Relaxed structures: GaAlN2

Superlattices of GaAlN2 and InAlN2 were built with (0001) interfaces. Each has n planes of Ga and then n of In, and n was varied. Each stands free: its atoms and lattice relaxed, so the two kinds of layer share one in-plane lattice. The two pure crystals are given unstrained, in the same structure.

InGaAl2N4 (P3m1), 1 + 1 superlattice, relaxed in LDA (VASP):
{"group": "P3m1", "cell": {"a": 3.2, "c": 10.496}, "sites": [["Al", "1b", "1/3", "2/3", 0.51], ["Al", "1b", "1/3", "2/3", 0.9873], ["Ga", "1a", 0, 0, 0.7476], ["In", "1a", 0, 0, 0.2465], ["N", "1a", 0, 0, 0.0405], ["N", "1a", 0, 0, 0.5633], ["N", "1b", "1/3", "2/3", 0.3329], ["N", "1b", "1/3", "2/3", 0.8083]]}

InGaAl2N4 (P3m1), 2 + 2 superlattice, relaxed in LDA (VASP):
{"group": "P3m1", "cell": {"a": 3.2, "c": 20.994}, "sites": [["Al", "1b", "1/3", "2/3", 0.2494], ["Al", "1b", "1/3", "2/3", 0.5106], ["Al", "1b", "1/3", "2/3", 0.7492], ["Al", "1b", "1/3", "2/3", 0.9881], ["Ga", "1a", 0, 0, 0.6294], ["Ga", "1a", 0, 0, 0.8682], ["In", "1a", 0, 0, 0.1176], ["In", "1a", 0, 0, 0.3788], ["N", "1a", 0, 0, 0.0147], ["N", "1a", 0, 0, 0.2758], ["N", "1a", 0, 0, 0.5372], ["N", "1a", 0, 0, 0.7761], ["N", "1b", "1/3", "2/3", 0.1608], ["N", "1b", "1/3", "2/3", 0.422], ["N", "1b", "1/3", "2/3", 0.6598], ["N", "1b", "1/3", "2/3", 0.8986]]}
